Relaxed structures: TiSSe

A uniaxial stress strained a sheet of TiSSe in its plane, at right angles to a shortest lattice vector. Positive strain is tensile. The atoms and the rest of the lattice relaxed, so that the only stress is the imposed one.

A sheet of TiSSe, -1.5% uniaxial strain in its plane, at right angles to a shortest lattice vector, relaxed in PBEsol (Quantum ESPRESSO):
3
Lattice="0 3.4178 0 -2.907 -1.7089 0 0 0 15.9907" pbc="T T F"
S -2.898 1.709 6.503
Ti -1.941 0 7.859
Se -0.976 1.709 9.493

A sheet of TiSSe, +1.5% uniaxial strain in its plane, at right angles to a shortest lattice vector, relaxed in PBEsol (Quantum ESPRESSO):
3
Lattice="0 3.3972 0 -2.9956 -1.6986 0 0 0 15.9907" pbc="T T F"
S -0.009 0 6.523
Ti -1.995 0 7.858
Se -0.992 1.699 9.474

A sheet of TiSSe, +3% uniaxial strain in its plane, at right angles to a shortest lattice vector, relaxed in PBEsol (Quantum ESPRESSO):
3
Lattice="0 3.386 0 -3.0398 -1.693 0 0 0 15.9907" pbc="T T F"
S -0.016 0 6.532
Ti -2.023 0 7.857
Se -1.001 1.693 9.466

A sheet of TiSSe, +3% uniaxial strain in its plane, at right angles to a shortest lattice vector, other dimensions held, relaxed in PBEsol (Quantum ESPRESSO):
3
Lattice="0 3.4079 0 -3.0398 -1.7039 0 0 0 15.9907" pbc="T T F"
S -0.013 0 6.537
Ti -2.023 0 7.857
Se -1.003 1.704 9.461
